Relaxed structures: CuInSiO4

Hydrostatic pressure was applied to CuInSiO4. The atoms and the lattice relaxed at each pressure.

CuInSiO4 (I212121), unstable to distortion according to a learned potential, relaxed in LDA (SIESTA) (doubtful: it relaxed to a cell whose proportions differ from the given one's by over 8%):
{"group": "I2_12_12_1", "cell": {"a": 5.868, "b": 6.966, "c": 7.644}, "sites": [["Cu", "4c", 0, 0.25, 0.8373], ["In", "4a", 0.1345, 0.5, 0.25], ["O", "8d", 0.0109, 0.0285, 0.9994], ["O", "8d", 0.2274, 0.2109, 0.3136], ["Si", "4b", 0.25, 0.0961, 0.5]]}

CuInSiO4 (I212121), at 3 GPa, relaxed in r2SCAN (VASP):
{"group": "I2_12_12_1", "cell": {"a": 5.979, "b": 6.971, "c": 7.724}, "sites": [["Cu", "4c", 0, 0.25, 0.8422], ["In", "4a", 0.1316, 0.5, 0.25], ["O", "8d", 0.0207, 0.0298, 0.0072], ["O", "8d", 0.2359, 0.2199, 0.3195], ["Si", "4b", 0.25, 0.099, 0.5]]}

CuInSiO4 (I212121), at 3 GPa, relaxed in LDA (SIESTA):
{"group": "I2_12_12_1", "cell": {"a": 5.749, "b": 7.049, "c": 7.481}, "sites": [["Cu", "4c", 0, 0.25, 0.8437], ["In", "4a", 0.15, 0.5, 0.25], ["O", "8d", 0.004, 0.0235, 0.996], ["O", "8d", 0.2242, 0.2085, 0.31], ["Si", "4b", 0.25, 0.0972, 0.5]]}
